Crystal record: Ba2LaAuO6 (Fm-3m)

Ba2LaAuO6 was built from Ba2YAuO6 (Fm-3m) by replacing Y by La.

Structure relaxed by r2SCAN in our DFT code. Also run on that structure: the hybrid HSE06 (VASP). Relaxed separately: PBEsol (our DFT code) and the machine-learned potential PET-MAD-S 1.6+D3(BJ).

Computing times, on virtual CPUs of a shared AMD EPYC server
Method | k-points | One run
r2SCAN (our DFT code) | 6×6×6 | 30 s on 1 CPU
PBEsol (our DFT code) | 6×6×6 | 20 s on 1 CPU
rSCAN (VASP) | 6×6×6 | not given
HISS (our DFT code) | 3×3×3 | 53 s on 1 CPU
HSE06 (VASP) | 3×3×3 | not given
HSE06+BSE (VASP) | 6×6×6 | not given
PET-MAD-S 1.6+D3(BJ) | n/a | under 1 s on 1 CPU
One run is the wall time to compute the 10-atom cell from scratch, at fixed geometry with those k-points, plus any analysis of its bands, orbitals and charges, which differs between methods. The time of a method with +BSE in its name includes its semilocal bands and screening, but not the run whose gap it borrows.

A static permittivity above about 25 can be sensitive to the pseudopotential for Ba. Programs then differ by 10 to 40%, and two that agree can share an error.

The crystal is cubic (Fm-3m). Its primitive cell in extended XYZ format, in Å:
10
Lattice="0 4.3007 4.3007 4.3007 0 4.3007 4.3007 4.3007 0" pbc="T T T"
O 2.307 4.301 4.301
O 6.294 4.301 4.301
O 4.301 2.307 4.301
O 4.301 6.294 4.301
O 4.301 4.301 2.307
O 4.301 4.301 6.294
La 0 0 0
Ba 2.15 2.15 2.15
Ba 6.451 6.451 6.451
Au 4.301 4.301 4.301

La has 6 O at 2.31 Å; Au has 6 O at 1.99 Å.

Property | Method and value
Band gap (eV) | r2SCAN gives 2.33, HSE06 gives 3.51, PBEsol gives 2.01
Formation energy (eV/atom) | r2SCAN gives −2.258, PBEsol gives −2.136
Volume per atom (Å³) | r2SCAN gives 15.91, PBEsol gives 15.56, PET-MAD-S 1.6+D3(BJ) gives 15.84
Mean static permittivity | PBEsol gives 26.8
Bulk modulus (GPa) | PBEsol gives 133, PET-MAD-S 1.6+D3(BJ) gives 119
Long-wavelength refractive index | PBEsol gives 2.46
Shear modulus (GPa) | PBEsol gives 54, PET-MAD-S 1.6+D3(BJ) gives 48

In r2SCAN the gap is nearly direct; the valence edge is mainly O p and Au d; the conduction edge is mainly O p and Au d.

At 0 K, PBEsol finds it unstable, with imaginary vibration at the zone centre (down to 85i cm⁻¹).